Relaxed structures: Ba3Pd2Zn4

Films of Ba3Pd2Zn4 were cut with (001) or (110) faces. Each has the bulk's composition, and bare surfaces. Indices refer to the conventional cell of the ordered crystal (C2/m). On the hexagonal axes of the simpler crystal in which Zn and Pd aren't told apart, (001) is of the type {10-11} and (110) is of the type {21-31}. The in-plane lattice was held at the bulk's, and all atoms relaxed.

Ba3Pd2Zn4 (C2/m), relaxed in r2SCAN+SOC (our DFT code):
{"group": "C2/m", "cell": {"a": 12.168, "b": 4.479, "c": 9.11, "beta": 100.25}, "sites": [["Ba", "2a", 0, 0, 0], ["Ba", "4i", 0.1688, 0.5, 0.6602], ["Pd", "4i", 0.1115, 0.5, 0.2762], ["Zn", "4i", 0.0534, 0, 0.3811], ["Zn", "4i", 0.223, 0.5, 0.0606]]}

Ba3Pd2Zn4 (C2/m), relaxed in LDA (SIESTA):
{"group": "C2/m", "cell": {"a": 11.667, "b": 4.42, "c": 8.826, "beta": 101.44}, "sites": [["Ba", "2a", 0, 0, 0], ["Ba", "4i", 0.1685, 0.5, 0.6615], ["Pd", "4i", 0.1101, 0.5, 0.2766], ["Zn", "4i", 0.0531, 0, 0.3827], ["Zn", "4i", 0.2227, 0.5, 0.0597]]}

The (001) surface of Ba3Pd2Zn4 (C2/m), 8.8 Å film, relaxed in r2SCAN (our DFT code):
9
Lattice="6.4907 0.0251 0 -1.5577 4.1934 0 0 0 19.7131" pbc="T T F"
Zn 3.107 3.54 6.542
Ba -0.047 2.369 6.817
Pd 3.08 1.144 7.4
Zn 1.491 0.554 9.318
Ba 3.178 3.567 9.857
Zn -0.068 2.361 10.395
Pd 4.834 1.796 12.313
Ba 1.47 0.546 12.896
Zn 3.249 3.593 13.171

The (001) surface of Ba3Pd2Zn4 (C2/m), 8.8 Å film, relaxed in PBEsol (our DFT code):
9
Lattice="6.3656 0.0029 0 -1.5419 4.1507 0 0 0 19.7131" pbc="T T F"
Zn 3.124 3.522 6.594
Ba 0.017 2.368 6.883
Pd 3.08 1.144 7.453
Zn 1.475 0.548 9.336
Ba 3.105 3.515 9.857
Zn -0.088 2.329 10.377
Pd 4.672 1.736 12.261
Ba 1.369 0.509 12.83
Zn 3.086 3.508 13.119

The (001) surface of Ba3Pd2Zn4 (C2/m), 8.8 Å film, relaxed in r2SCAN+SOC (our DFT code):
9
Lattice="6.4855 0.0218 0 -1.5586 4.1957 0 0 0 19.7131" pbc="T T F"
Zn 3.101 3.539 6.542
Ba -0.05 2.369 6.815
Pd 3.079 1.144 7.398
Zn 1.491 0.554 9.317
Ba 3.174 3.566 9.857
Zn -0.07 2.361 10.396
Pd 4.828 1.793 12.315
Ba 1.471 0.546 12.898
Zn 3.247 3.593 13.171

The (001) surface of Ba3Pd2Zn4 (C2/m), 8.8 Å film, relaxed in LDA (SIESTA):
9
Lattice="6.2385 -0.0392 0 -1.5385 4.1416 0 0 0 19.7131" pbc="T T F"
Zn 3.036 3.484 6.658
Ba -0.032 2.345 6.972
Pd 3.023 1.123 7.476
Zn 1.443 0.536 9.346
Ba 3.02 3.478 9.857
Zn -0.103 2.318 10.367
Pd 4.556 1.692 12.237
Ba 1.371 0.509 12.741
Zn 3.004 3.472 13.055

The (110) surface of Ba3Pd2Zn4 (C2/m), 8.3 Å film, relaxed in r2SCAN (our DFT code):
18
Lattice="9.1135 0.1013 0 -1.1571 6.3873 0 0 0 20.3699" pbc="T T F"
Ba 5.404 1.261 6.689
Pd 2.208 0.428 6.793
Zn -0.047 1.469 6.954
Zn 4.604 4.435 8.059
Ba 8.062 4.83 8.098
Zn 2.28 5.457 8.439
Zn 7.784 1.468 9.204
Ba 2.255 2.125 9.361
Pd 5.645 2.761 9.628
Pd 1.101 5.282 10.742
Ba 4.491 5.918 11.009
Zn 0.119 0.188 11.165
Zn 4.466 2.586 11.931
Ba 7.798 3.315 12.272
Zn 2.142 3.608 12.311
Zn 7.951 0.186 13.416
Pd 5.695 1.228 13.577
Ba 2.5 0.395 13.681

The (110) surface of Ba3Pd2Zn4 (C2/m), 8.3 Å film, relaxed in PBEsol (our DFT code):
18
Lattice="8.9824 0.0097 0 -1.2032 6.2509 0 0 0 20.3699" pbc="T T F"
Ba 5.321 1.259 6.727
Pd 2.209 0.409 6.801
Zn -0.047 1.441 6.957
Zn 4.574 4.388 8.109
Ba 7.956 4.646 8.171
Zn 2.245 5.34 8.463
Zn 7.649 1.314 9.198
Ba 2.22 2.063 9.327
Pd 5.539 2.629 9.627
Pd 1.032 5.162 10.743
Ba 4.351 5.728 11.043
Zn 0.125 0.226 11.172
Zn 4.326 2.451 11.907
Ba 7.598 3.154 12.198
Zn 1.997 3.403 12.261
Zn 7.821 0.1 13.413
Ba 2.453 0.281 13.643
Pd 5.565 1.131 13.569

The (110) surface of Ba3Pd2Zn4 (C2/m), 8.3 Å film, relaxed in r2SCAN+SOC (our DFT code):
18
Lattice="9.1109 0.0989 0 -1.1584 6.3817 0 0 0 20.3699" pbc="T T F"
Ba 5.401 1.259 6.688
Pd 2.205 0.426 6.791
Zn -0.048 1.47 6.954
Zn 4.6 4.43 8.058
Ba 8.057 4.823 8.097
Zn 2.277 5.451 8.437
Zn 7.783 1.467 9.206
Ba 2.255 2.122 9.361
Pd 5.643 2.758 9.628
Pd 1.099 5.276 10.742
Ba 4.487 5.913 11.009
Zn 0.118 0.185 11.164
Zn 4.465 2.583 11.933
Ba 7.797 3.31 12.273
Zn 2.142 3.604 12.312
Zn 7.949 0.182 13.416
Pd 5.695 1.226 13.579
Ba 2.499 0.394 13.682

The (110) surface of Ba3Pd2Zn4 (C2/m), 8.3 Å film, relaxed in LDA (SIESTA):
18
Lattice="8.8293 0.0196 0 -1.1754 6.1263 0 0 0 20.3699" pbc="T T F"
Pd 2.192 0.557 6.832
Ba 5.306 1.238 6.796
Zn -0.029 1.564 7.009
Zn 4.443 4.238 8.046
Ba 7.751 4.626 8.124
Zn 2.141 5.222 8.405
Zn 7.575 1.41 9.26
Ba 2.185 2.034 9.435
Pd 5.458 2.649 9.68
Pd 1.01 4.996 10.69
Ba 4.283 5.611 10.935
Zn 0.068 0.109 11.11
Zn 4.327 2.423 11.965
Ba 7.547 3.038 12.246
Zn 2.026 3.407 12.324
Zn 6.497 6.081 13.361
Pd 5.452 0.962 13.538
Ba 2.338 0.28 13.574
